Relaxed structures: Ti2Nb4Co7

In Ti2Nb4Co7, one Ti atom in 8 (15-fold site) was replaced by Al, Hf or Ta. All runs used one cell of 52 atoms, in which the atoms and the lattice relaxed.

Ti2Nb4Co7 (R3m), spin-polarized, relaxed in r2SCAN:
{"group": "R3m", "cell": {"a": 4.84, "c": 26.146}, "sites": [["Co", "3a", 0, 0, 0.0004], ["Co", "9b", 0.0038, 0.5019, 0.4083], ["Co", "9b", 0.1682, 0.3365, 0.9253], ["Nb", "3a", 0, 0, 0.1677], ["Nb", "3a", 0, 0, 0.4505], ["Nb", "3a", 0, 0, 0.549], ["Nb", "3a", 0, 0, 0.6527], ["Ti", "3a", 0, 0, 0.3458], ["Ti", "3a", 0, 0, 0.8329]]}

Ti2Nb4Co7 (R3m), spin-polarized, relaxed in PBEsol:
{"group": "R3m", "cell": {"a": 4.795, "c": 25.454}, "sites": [["Co", "3a", 0, 0, 0.001], ["Co", "9b", 0.0019, 0.5009, 0.5911], ["Co", "9b", 0.1678, 0.3356, 0.7425], ["Nb", "3a", 0, 0, 0.1661], ["Nb", "3a", 0, 0, 0.4484], ["Nb", "3a", 0, 0, 0.5505], ["Nb", "3a", 0, 0, 0.6557], ["Ti", "3a", 0, 0, 0.3421], ["Ti", "3a", 0, 0, 0.8353]]}

Al substituting for Ti (15-fold site) in Ti2Nb4Co7 (R3m), 1 in 8, spin-polarized, relaxed in r2SCAN (doubtful):
{"group": "R3m", "cell": {"a": 9.697, "c": 25.789}, "sites": [["Al", "3a", 0, 0, 0.1648], ["Co", "3a", 0, 0, 0.9987], ["Co", "9b", 0.0035, 0.5017, 0.9986], ["Co", "9b", 0.0822, 0.1644, 0.2578], ["Co", "9b", 0.0831, 0.1663, 0.0743], ["Co", "9b", 0.1689, 0.0844, 0.9244], ["Co", "9b", 0.1689, 0.0844, 0.7424], ["Co", "18c", 0.0019, 0.2503, 0.4079], ["Co", "18c", 0.0022, 0.2511, 0.5913], ["Nb", "3a", 0, 0, 0.3475], ["Nb", "3a", 0, 0, 0.4505], ["Nb", "3a", 0, 0, 0.5505], ["Nb", "3a", 0, 0, 0.8316], ["Nb", "9b", 0.0042, 0.5021, 0.348], ["Nb", "9b", 0.1674, 0.3349, 0.7839], ["Nb", "9b", 0.1676, 0.3352, 0.883], ["Nb", "9b", 0.1679, 0.3358, 0.1646], ["Ti", "3a", 0, 0, 0.6603], ["Ti", "9b", 0.0003, 0.5001, 0.1648], ["Ti", "9b", 0.0044, 0.5022, 0.6583]]}

Al substituting for Ti (15-fold site) in Ti2Nb4Co7 (R3m), 1 in 8, spin-polarized, relaxed in PBEsol:
{"group": "R3m", "cell": {"a": 9.58, "c": 25.452}, "sites": [["Al", "3a", 0, 0, 0.8336], ["Co", "3a", 0, 0, 0.0016], ["Co", "9b", 0.0828, 0.1656, 0.0762], ["Co", "9b", 0.0838, 0.1676, 0.2581], ["Co", "9b", 0.1655, 0.0828, 0.9252], ["Co", "9b", 0.1674, 0.0837, 0.7422], ["Co", "9b", 0.1683, 0.3365, 0.3347], ["Co", "18c", 0.0013, 0.2509, 0.4092], ["Co", "18c", 0.0842, 0.4166, 0.2577], ["Nb", "3a", 0, 0, 0.1668], ["Nb", "3a", 0, 0, 0.4485], ["Nb", "3a", 0, 0, 0.5501], ["Nb", "3a", 0, 0, 0.655], ["Nb", "9b", 0.0016, 0.5008, 0.4484], ["Nb", "9b", 0.002, 0.501, 0.1665], ["Nb", "9b", 0.0029, 0.5014, 0.5501], ["Nb", "9b", 0.17, 0.3399, 0.9884], ["Ti", "3a", 0, 0, 0.3432], ["Ti", "9b", 0.0004, 0.5002, 0.8353], ["Ti", "9b", 0.1702, 0.3404, 0.6751]]}

Hf substituting for Ti (15-fold site) in Ti2Nb4Co7 (R3m), 1 in 8, spin-polarized, relaxed in r2SCAN:
{"group": "R3m", "cell": {"a": 9.701, "c": 26.191}, "sites": [["Co", "3a", 0, 0, 0.9994], ["Co", "9b", 0.0829, 0.1657, 0.2592], ["Co", "9b", 0.0846, 0.1693, 0.0738], ["Co", "9b", 0.165, 0.0825, 0.7414], ["Co", "9b", 0.1671, 0.3343, 0.3332], ["Co", "9b", 0.1687, 0.0844, 0.925], ["Co", "18c", 0.0019, 0.2509, 0.5918], ["Co", "18c", 0.084, 0.416, 0.0746], ["Hf", "3a", 0, 0, 0.1667], ["Nb", "3a", 0, 0, 0.3474], ["Nb", "3a", 0, 0, 0.4509], ["Nb", "3a", 0, 0, 0.5497], ["Nb", "3a", 0, 0, 0.8324], ["Nb", "9b", 0.0002, 0.5001, 0.347], ["Nb", "9b", 0.0021, 0.501, 0.5497], ["Nb", "9b", 0.0021, 0.5011, 0.4507], ["Nb", "9b", 0.1692, 0.3384, 0.1656], ["Ti", "3a", 0, 0, 0.6546], ["Ti", "9b", 0.1667, 0.3334, 0.9877], ["Ti", "9b", 0.1668, 0.3336, 0.5004]]}

Hf substituting for Ti (15-fold site) in Ti2Nb4Co7 (R3m), 1 in 8, spin-polarized, relaxed in PBEsol:
{"group": "R3m", "cell": {"a": 9.609, "c": 25.507}, "sites": [["Co", "3a", 0, 0, 0.0016], ["Co", "9b", 0.0032, 0.5016, 0.0007], ["Co", "9b", 0.0829, 0.1658, 0.0761], ["Co", "9b", 0.0839, 0.1677, 0.2574], ["Co", "9b", 0.1673, 0.0836, 0.9262], ["Co", "9b", 0.1688, 0.0844, 0.7412], ["Co", "18c", 0.0011, 0.2505, 0.409], ["Co", "18c", 0.0839, 0.4162, 0.2579], ["Hf", "3a", 0, 0, 0.8349], ["Nb", "3a", 0, 0, 0.166], ["Nb", "3a", 0, 0, 0.4482], ["Nb", "3a", 0, 0, 0.5505], ["Nb", "3a", 0, 0, 0.6553], ["Nb", "9b", 0.0016, 0.5008, 0.6559], ["Nb", "9b", 0.005, 0.5025, 0.1661], ["Nb", "9b", 0.1675, 0.3351, 0.7816], ["Nb", "9b", 0.1677, 0.3354, 0.884], ["Ti", "3a", 0, 0, 0.3415], ["Ti", "9b", 0.0001, 0.5001, 0.8354], ["Ti", "9b", 0.0022, 0.5011, 0.3423]]}

Ta substituting for Ti (15-fold site) in Ti2Nb4Co7 (R3m), 1 in 8, spin-polarized, relaxed in r2SCAN:
{"group": "R3m", "cell": {"a": 9.69, "c": 26.143}, "sites": [["Co", "3a", 0, 0, 0.0003], ["Co", "9b", 0.0003, 0.5002, 0.0004], ["Co", "9b", 0.0825, 0.1651, 0.2587], ["Co", "9b", 0.0842, 0.1684, 0.075], ["Co", "9b", 0.1652, 0.0826, 0.7416], ["Co", "9b", 0.1686, 0.0843, 0.9254], ["Co", "18c", 0.0014, 0.2505, 0.5919], ["Co", "18c", 0.0843, 0.4156, 0.075], ["Nb", "3a", 0, 0, 0.1678], ["Nb", "3a", 0, 0, 0.4504], ["Nb", "3a", 0, 0, 0.5489], ["Nb", "3a", 0, 0, 0.653], ["Nb", "9b", 0.0001, 0.5, 0.6528], ["Nb", "9b", 0.0011, 0.5005, 0.1677], ["Nb", "9b", 0.1668, 0.3336, 0.8823], ["Nb", "9b", 0.1671, 0.3343, 0.7838], ["Ta", "3a", 0, 0, 0.8328], ["Ti", "3a", 0, 0, 0.3459], ["Ti", "9b", 0.0001, 0.5, 0.3458], ["Ti", "9b", 0.0008, 0.5004, 0.8329]]}

Ta substituting for Ti (15-fold site) in Ti2Nb4Co7 (R3m), 1 in 8, spin-polarized, relaxed in PBEsol:
{"group": "R3m", "cell": {"a": 9.597, "c": 25.478}, "sites": [["Co", "3a", 0, 0, 0.0011], ["Co", "9b", 0.0011, 0.5005, 0.0009], ["Co", "9b", 0.0828, 0.1655, 0.0758], ["Co", "9b", 0.0838, 0.1677, 0.2577], ["Co", "9b", 0.1662, 0.0831, 0.9246], ["Co", "9b", 0.1684, 0.0842, 0.7425], ["Co", "18c", 0.001, 0.2503, 0.4091], ["Co", "18c", 0.0838, 0.4161, 0.2578], ["Nb", "3a", 0, 0, 0.1659], ["Nb", "3a", 0, 0, 0.4482], ["Nb", "3a", 0, 0, 0.5508], ["Nb", "3a", 0, 0, 0.6561], ["Nb", "9b", 0.0021, 0.501, 0.166], ["Nb", "9b", 0.0028, 0.5014, 0.6558], ["Nb", "9b", 0.167, 0.3341, 0.8839], ["Nb", "9b", 0.1671, 0.3341, 0.7816], ["Ta", "3a", 0, 0, 0.8351], ["Ti", "3a", 0, 0, 0.3415], ["Ti", "9b", 0.0005, 0.5003, 0.8355], ["Ti", "9b", 0.0026, 0.5013, 0.3423]]}
